Relaxed structures: SnSi2Ge3

In strained SnSi2Ge3, one Ge atom in 15 (next to 2 Si and 2 Sn) was replaced by C or Sb. All runs used one cell of 30 atoms, in which the atoms and the lattice normal to the strained plane relaxed.

SnSi2Ge3 (Cm), under +2.4% of biaxial strain in the (001) plane, relaxed in PBE (GPAW):
{"group": "Cm", "cell": {"a": 7.082, "b": 12.579, "c": 4.194, "beta": 126.31}, "sites": [["Ge", "2a", 0.2172, 0.5, 0.217], ["Ge", "4b", 0.2657, 0.1778, 0.2658], ["Si", "4b", 0.0006, 0.3315, 0.0007], ["Sn", "2a", 0.0001, 0, 0]]}

C substituting for Ge (next to 2 Si and 2 Sn) in SnSi2Ge3 (Cm), under +2.4% of biaxial strain in the (001) plane, 1 in 15, relaxed in PBE (GPAW):
30
Lattice="6.2897 6.2903 -2.7776 -6.2897 6.2903 -2.7776 0 8.3883 5.5583" pbc="T T T"
Si -1.741 10.478 -2.581
Si 1.741 10.478 -2.581
C 0 10.486 -1.615
Ge 0 14.588 -1.621
Ge 0 6.372 -1.543
Ge -4.109 6.224 -1.258
Ge 4.109 6.224 -1.258
Ge -3.927 10.493 -1.315
Ge 3.927 10.493 -1.315
Sn 0 8.669 -0.167
Sn 0 12.327 -0.206
Sn 0 4.249 0.038
Si -4.161 8.386 -0.028
Si 4.161 8.386 -0.028
Si -4.202 12.595 -0.034
Si 4.202 12.595 -0.034
Sn 0 16.662 0.028
Ge -2.22 12.558 1.401
Ge 2.22 12.558 1.401
Ge -2.22 8.454 1.452
Ge 2.22 8.454 1.452
Ge -2.18 16.791 1.59
Ge 2.18 16.791 1.59
Si -2.169 10.536 2.819
Si 2.169 10.536 2.819
Si -2.115 14.62 2.804
Si 2.115 14.62 2.804
Ge 0 6.235 4.005
Ge 0 10.553 3.964
Sn 0 8.413 5.522

Sb substituting for Ge (next to 2 Si and 2 Sn) in SnSi2Ge3 (Cm), under +2.4% of biaxial strain in the (001) plane, 1 in 15, relaxed in PBE (GPAW):
30
Lattice="6.2897 6.2906 -2.8758 -6.2897 6.2906 -2.8758 0 8.3877 5.7522" pbc="T T T"
Si -2.262 10.483 -2.952
Si 2.262 10.483 -2.952
Si -2.131 6.299 -2.88
Si 2.131 6.299 -2.88
Ge 0 6.259 -1.663
Sb 0 10.484 -1.614
Ge 0 14.712 -1.648
Ge -4.048 6.314 -1.362
Ge 4.048 6.314 -1.362
Ge -4.085 10.487 -1.33
Ge 4.085 10.487 -1.33
Sn 0 4.181 -0.01
Si -4.165 8.388 0
Si 4.165 8.388 0
Si -4.164 12.581 0.006
Si 4.164 12.581 0.006
Sn 0 16.799 -0.01
Sn 0 20.961 0
Sn 0 8.229 0.102
Sn 0 12.734 0.11
Ge -2.244 16.758 1.502
Ge 2.244 16.758 1.502
Ge -2.267 8.383 1.552
Ge 2.267 8.383 1.552
Ge -2.269 12.58 1.561
Ge 2.269 12.58 1.561
Si -2.112 10.477 2.877
Si 2.112 10.477 2.877
Ge 0 6.302 4.111
Ge 0 10.471 4.126
